Computed properties of BaCa2Zn3O3S3 (R3)

This crystal was modelled from BaZnOS (P3m1) by replacing 66.7% of the Ba by Ca in an ordered pattern.

How was it computed?
We optimised the atoms and lattice with plane-wave HSE06 in our DFT code, keeping the symmetry. We then ran G0W0@HSE06 (VASP) on the result.

Computing times, on virtual CPUs of a shared AMD EPYC server
Method | k-points | One run
HSE06 (our DFT code) | 5×5×5 | 74 s on 4 CPUs
r2SCAN (our DFT code) | 5×5×5 | 74 s on 1 CPU
LC-ωPBE (our DFT code) | 3×3×3 | 82 s on 1 CPU
G0W0@HSE06 (VASP) | 2×2×2 | not given
evGW@r2SCAN (VASP) | 2×2×2 | not given
RPA@r2SCAN (VASP) | n/a | not given
One run is the wall time to compute the 12-atom cell from scratch, at fixed geometry with those k-points, plus any analysis of its bands, orbitals and charges, which differs between methods. Semilocal runs correct the energies, forces and stresses of LC-ωPBE (our DFT code) for a coarse k-mesh, and a single run's time leaves them out. The RPA's time for a cell covers about twenty starts of its program, on the primitive cell and several k-meshes, which count as one run.

The G0W0@HSE06 gap is rough, as its basis and k-mesh aren't fully converged. The formation energy's elemental references include the S8 molecule.

Where are the atoms?
{"space_group": "R3 (No. 146, hexagonal axes)", "abc_angstrom": [6.632, 6.632, 17.594], "angles": [90, 90, 120], "sites": [["O", "9b", 0.3726, 0.0017, 0.0463], ["S", "9b", 0.3203, 0.3235, 0.2068], ["Zn", "9b", 0.3522, 0.0018, 0.1543], ["Ba", "3a", 0, 0, 0.0093], ["Ca", "3a", 0, 0, 0.6639], ["Ca", "3a", 0, 0, 0.3318]]}

What is known of its stability?
At 0 K, HSE06 finds no imaginary vibration at the zone centre. Its HSE06 energy of mixing from BaZnOS and CaZnOS in the P3m1 structure is −3 meV/atom. The RPA's numerical error is about 5 meV per atom in a crystal with a clear gap and 15 in one without, or at times three times that, so it doesn't resolve smaller differences. In RPA@r2SCAN (VASP), at the HSE06 geometry, this crystal's formation energy from the elements is −2.113 eV/atom, and its energy of mixing from BaZnOS and CaZnOS in the P3m1 structure is −12.0 meV/atom.

What does the calculation predict?
Property | Method and value
Band gap (eV) | HSE06 gives 3.79, G0W0@HSE06 gives 4.50
Formation energy (eV/atom) | HSE06 gives −1.938
Volume per atom (Å³) | HSE06 gives 18.61

In HSE06 the gap is direct in this ordered cell. evGW@r2SCAN tends to overestimate gaps. The self-consistent evGW@r2SCAN in the program VASP gives a band gap of 4.69 eV. LC-ωPBE typically makes a semiconductor's gap 4.5 eV too wide. The hybrid LC-ωPBE in our DFT code disagrees on the band gap, giving 8.88 eV. WC in the program GPAW disagrees on the band gap, giving 2.43 eV.